Relaxed structures: Fe4Ni

In Fe4Ni, a fraction x of the Fe atoms was replaced by W. Every composition used one cell of 10 atoms with 8 of these sites, and the atoms and the lattice relaxed.

Fe4Ni (Fmmm), spin-polarized, relaxed in r2SCAN (VASP):
{"group": "Fmmm", "cell": {"a": 2.945, "b": 3.967, "c": 19.696}, "sites": [["Fe", "8i", 0, 0, 0.1991], ["Fe", "8i", 0, 0, 0.4022], ["Ni", "4a", 0, 0, 0]]}

Fe2W2Ni (Cmmm), relaxed in r2SCAN (VASP):
{"group": "Cmmm", "cell": {"a": 3.644, "b": 19.307, "c": 3.538}, "sites": [["Fe", "4j", 0, 0.0935, 0.5], ["Fe", "4j", 0, 0.3028, 0.5], ["Ni", "2a", 0, 0, 0], ["Ni", "2c", 0, 0.5, 0.5], ["W", "4i", 0, 0.2004, 0], ["W", "4i", 0, 0.4032, 0]]}

FeW7Ni2 (Amm2), spin-polarized, relaxed in PBEsol (VASP):
{"group": "Amm2", "cell": {"a": 3.203, "b": 4.253, "c": 20.931}, "sites": [["Fe", "2a", 0, 0, 0.1974], ["Ni", "2a", 0, 0, 0.0011], ["Ni", "2b", 0.5, 0, 0.5009], ["W", "2a", 0, 0, 0.408], ["W", "2a", 0, 0, 0.595], ["W", "2a", 0, 0, 0.8], ["W", "2b", 0.5, 0, 0.0953], ["W", "2b", 0.5, 0, 0.2992], ["W", "2b", 0.5, 0, 0.6964], ["W", "2b", 0.5, 0, 0.9069]]}

W4Ni (Fmmm), relaxed in PBEsol (VASP):
{"group": "Fmmm", "cell": {"a": 3.201, "b": 4.324, "c": 21.239}, "sites": [["Ni", "4a", 0, 0, 0], ["W", "8i", 0, 0, 0.197], ["W", "8i", 0, 0, 0.4081]]}

W4Ni (Fmmm), relaxed in r2SCAN (VASP):
{"group": "Fmmm", "cell": {"a": 3.214, "b": 4.353, "c": 21.327}, "sites": [["Ni", "4a", 0, 0, 0], ["W", "8i", 0, 0, 0.1969], ["W", "8i", 0, 0, 0.4082]]}
